Relaxed structures: SnSi3Ge4

Biaxial strain was applied to SnSi3Ge4 in the (100) plane. Positive strain is tensile. Indices refer to the conventional cell of the ordered crystal (Cm). The atoms and the rest of the lattice relaxed, so that the only stress is the imposed one.

SnSi3Ge4 (Cm), -1.5% biaxial strain in the (100) plane, relaxed in r2SCAN:
{"group": "Cm", "cell": {"a": 14.976, "b": 3.94, "c": 6.847, "beta": 117.13}, "sites": [["Ge", "2a", 0.0326, 0, 0.3668], ["Ge", "2a", 0.2268, 0.5, 0.0606], ["Ge", "2a", 0.2885, 0, 0.9509], ["Ge", "2a", 0.4558, 0.5, 0.6102], ["Si", "2a", 0.2181, 0, 0.5514], ["Si", "2a", 0.2759, 0.5, 0.4459], ["Si", "2a", 0.4697, 0, 0.1486], ["Sn", "2a", 0.0326, 0.5, 0.8656]]}

SnSi3Ge4 (Cm), -1.5% biaxial strain in the (100) plane, relaxed in PBEsol:
{"group": "Cm", "cell": {"a": 14.958, "b": 3.934, "c": 6.835, "beta": 117.12}, "sites": [["Ge", "2a", 0.0329, 0, 0.3676], ["Ge", "2a", 0.2271, 0.5, 0.0604], ["Ge", "2a", 0.2892, 0, 0.951], ["Ge", "2a", 0.4548, 0.5, 0.6092], ["Si", "2a", 0.2179, 0, 0.5517], ["Si", "2a", 0.2749, 0.5, 0.4453], ["Si", "2a", 0.4702, 0, 0.1492], ["Sn", "2a", 0.0329, 0.5, 0.8656]]}

SnSi3Ge4 (Cm), -0.75% biaxial strain in the (100) plane, relaxed in r2SCAN:
{"group": "Cm", "cell": {"a": 14.97, "b": 3.97, "c": 6.899, "beta": 117.36}, "sites": [["Ge", "2a", 0.0324, 0, 0.3661], ["Ge", "2a", 0.2269, 0.5, 0.0611], ["Ge", "2a", 0.288, 0, 0.9507], ["Ge", "2a", 0.4566, 0.5, 0.6108], ["Si", "2a", 0.2185, 0, 0.5515], ["Si", "2a", 0.276, 0.5, 0.4458], ["Si", "2a", 0.4697, 0, 0.1488], ["Sn", "2a", 0.0319, 0.5, 0.8653]]}

SnSi3Ge4 (Cm), -0.75% biaxial strain in the (100) plane, relaxed in PBEsol:
{"group": "Cm", "cell": {"a": 14.945, "b": 3.964, "c": 6.887, "beta": 117.37}, "sites": [["Ge", "2a", 0.0327, 0, 0.3669], ["Ge", "2a", 0.2272, 0.5, 0.0609], ["Ge", "2a", 0.2885, 0, 0.9507], ["Ge", "2a", 0.4557, 0.5, 0.6098], ["Si", "2a", 0.2184, 0, 0.5519], ["Si", "2a", 0.2751, 0.5, 0.4453], ["Si", "2a", 0.4703, 0, 0.1493], ["Sn", "2a", 0.0321, 0.5, 0.8652]]}

SnSi3Ge4 (Cm), +0.75% biaxial strain in the (100) plane, relaxed in r2SCAN:
{"group": "Cm", "cell": {"a": 14.967, "b": 4.03, "c": 7.004, "beta": 117.81}, "sites": [["Ge", "2a", 0.032, 0, 0.3652], ["Ge", "2a", 0.2271, 0.5, 0.0618], ["Ge", "2a", 0.287, 0, 0.9502], ["Ge", "2a", 0.458, 0.5, 0.612], ["Si", "2a", 0.2191, 0, 0.5516], ["Si", "2a", 0.2761, 0.5, 0.4455], ["Si", "2a", 0.4699, 0, 0.149], ["Sn", "2a", 0.0308, 0.5, 0.8647]]}

SnSi3Ge4 (Cm), +0.75% biaxial strain in the (100) plane, relaxed in PBEsol:
{"group": "Cm", "cell": {"a": 14.929, "b": 4.024, "c": 6.991, "beta": 117.84}, "sites": [["Ge", "2a", 0.0322, 0, 0.3656], ["Ge", "2a", 0.2274, 0.5, 0.0618], ["Ge", "2a", 0.2873, 0, 0.9502], ["Ge", "2a", 0.4573, 0.5, 0.6112], ["Si", "2a", 0.2193, 0, 0.552], ["Si", "2a", 0.2751, 0.5, 0.445], ["Si", "2a", 0.4705, 0, 0.1497], ["Sn", "2a", 0.0308, 0.5, 0.8646]]}

SnSi3Ge4 (Cm), +1.5% biaxial strain in the (100) plane, relaxed in r2SCAN:
{"group": "Cm", "cell": {"a": 14.968, "b": 4.06, "c": 7.056, "beta": 118.03}, "sites": [["Ge", "2a", 0.0414, 0, 0.3874], ["Ge", "2a", 0.2135, 0.5, 0.05], ["Ge", "2a", 0.2727, 0, 0.9378], ["Ge", "2a", 0.4682, 0.5, 0.6353], ["Si", "2a", 0.03, 0.5, 0.8509], ["Si", "2a", 0.2239, 0, 0.5546], ["Si", "2a", 0.2806, 0.5, 0.4484], ["Sn", "2a", 0.4698, 0, 0.1356]]}

SnSi3Ge4 (Cm), +1.5% biaxial strain in the (100) plane, relaxed in PBEsol:
{"group": "Cm", "cell": {"a": 14.924, "b": 4.054, "c": 7.043, "beta": 118.07}, "sites": [["Ge", "2a", 0.032, 0, 0.3651], ["Ge", "2a", 0.2276, 0.5, 0.0622], ["Ge", "2a", 0.2868, 0, 0.9499], ["Ge", "2a", 0.458, 0.5, 0.6118], ["Si", "2a", 0.2196, 0, 0.5521], ["Si", "2a", 0.2752, 0.5, 0.4448], ["Si", "2a", 0.4707, 0, 0.1498], ["Sn", "2a", 0.0302, 0.5, 0.8642]]}

SnSi3Ge4 (Cm), +1.5% biaxial strain in the (100) plane, other dimensions held, relaxed in r2SCAN:
{"group": "Cm", "cell": {"a": 15.015, "b": 4.06, "c": 7.056, "beta": 117.95}, "sites": [["Ge", "2a", 0.0415, 0, 0.3875], ["Ge", "2a", 0.2133, 0.5, 0.0498], ["Ge", "2a", 0.2729, 0, 0.9379], ["Ge", "2a", 0.4681, 0.5, 0.6352], ["Si", "2a", 0.0301, 0.5, 0.8511], ["Si", "2a", 0.2238, 0, 0.5545], ["Si", "2a", 0.2807, 0.5, 0.4485], ["Sn", "2a", 0.4696, 0, 0.1355]]}

SnSi3Ge4 (Cm), +1.5% biaxial strain in the (100) plane, other dimensions held, relaxed in PBEsol:
{"group": "Cm", "cell": {"a": 14.991, "b": 4.054, "c": 7.043, "beta": 117.94}, "sites": [["Ge", "2a", 0.0321, 0, 0.3652], ["Ge", "2a", 0.2274, 0.5, 0.062], ["Ge", "2a", 0.287, 0, 0.9501], ["Ge", "2a", 0.4578, 0.5, 0.6117], ["Si", "2a", 0.2195, 0, 0.5519], ["Si", "2a", 0.2754, 0.5, 0.4451], ["Si", "2a", 0.4705, 0, 0.1495], ["Sn", "2a", 0.0304, 0.5, 0.8644]]}
